Relaxed structures: GaN

Films of GaN with (110) faces were cut to different thicknesses. Each has the bulk's composition, and bare surfaces. The in-plane lattice was held at the bulk's, and all atoms relaxed.

The (110) surface of GaN (F-43m), 6.4 Å film, relaxed in r2SCAN:
8
Lattice="4.4979 0 0 0 3.1805 0 0 0 17.7711" pbc="T T F"
N 1.191 0 6.479
Ga 2.089 1.59 6.716
Ga 0.033 0 8.019
N 3.434 1.59 8.085
N 1.185 0 9.686
Ga 2.282 1.59 9.752
Ga 4.338 0 11.055
N 3.44 1.59 11.292

The (110) surface of GaN (F-43m), 8.0 Å film, relaxed in r2SCAN:
10
Lattice="4.4979 0 0 0 3.1805 0 0 0 19.3615" pbc="T T F"
N 1.177 0 6.477
Ga 2.074 1.59 6.7
Ga 0.035 0 8.047
N 3.428 1.59 8.077
N 1.155 0 9.681
Ga 2.284 1.59 9.681
Ga 0.035 0 11.314
N 3.428 1.59 11.284
Ga 2.074 1.59 12.662
N 1.177 0 12.884

The (110) surface of GaN (F-43m), 9.5 Å film, relaxed in r2SCAN:
12
Lattice="4.4979 0 0 0 3.1805 0 0 0 20.9519" pbc="T T F"
N 1.171 0 6.479
Ga 2.069 1.59 6.705
Ga 0.023 0 8.039
N 3.42 1.59 8.08
N 1.155 0 9.674
Ga 2.282 1.59 9.7
Ga 0.033 0 11.251
N 3.404 1.59 11.278
N 1.171 0 12.872
Ga 2.272 1.59 12.913
Ga 4.317 0 14.247
N 3.42 1.59 14.473

The (110) surface of GaN (F-43m), 11.1 Å film, relaxed in r2SCAN:
14
Lattice="4.4979 0 0 0 3.1805 0 0 0 22.5423" pbc="T T F"
N 1.166 0 6.479
Ga 2.063 1.59 6.703
Ga 0.019 0 8.042
N 3.415 1.59 8.079
N 1.148 0 9.676
Ga 2.274 1.59 9.693
Ga 0.036 0 11.271
N 3.407 1.59 11.271
Ga 2.274 1.59 12.849
N 1.148 0 12.867
Ga 0.019 0 14.501
N 3.415 1.59 14.463
Ga 2.063 1.59 15.839
N 1.166 0 16.064
